Relaxed structures: ZnMn2Se4

Biaxial strain was applied to ZnMn2Se4 in the (001) plane. Positive strain is tensile. Indices refer to the conventional cell of the ordered crystal (Fd-3m). The atoms and the rest of the lattice relaxed, so that the only stress is the imposed one.

ZnMn2Se4 (Fd-3m), -0.5% biaxial strain in the (001) plane, spin-polarized, relaxed in PBEsol (VASP):
{"group": "I4_1/amd", "origin": 2, "cell": {"a": 7.354, "c": 10.522}, "sites": [["Mn", "8c", 0, 0, 0], ["Se", "16h", 0, 0.0173, 0.7603], ["Zn", "4b", 0, 0.25, 0.375]]}

ZnMn2Se4 (Fd-3m), -1% biaxial strain in the (001) plane, spin-polarized, relaxed in PBEsol (VASP):
{"group": "I4_1/amd", "origin": 2, "cell": {"a": 7.317, "c": 10.59}, "sites": [["Mn", "8c", 0, 0, 0], ["Se", "16h", 0, 0.0163, 0.7612], ["Zn", "4b", 0, 0.25, 0.375]]}

ZnMn2Se4 (Fd-3m), -1.5% biaxial strain in the (001) plane, spin-polarized, relaxed in PBEsol (VASP):
{"group": "I4_1/amd", "origin": 2, "cell": {"a": 7.28, "c": 10.665}, "sites": [["Mn", "8c", 0, 0, 0], ["Se", "16h", 0, 0.015, 0.7622], ["Zn", "4b", 0, 0.25, 0.375]]}

ZnMn2Se4 (Fd-3m), -1.5% biaxial strain in the (001) plane, other dimensions held, spin-polarized, relaxed in PBEsol (VASP):
{"group": "I4_1/amd", "origin": 2, "cell": {"a": 7.28, "c": 10.452}, "sites": [["Mn", "8c", 0, 0, 0], ["Se", "16h", 0, 0.0169, 0.7607], ["Zn", "4b", 0, 0.25, 0.375]]}
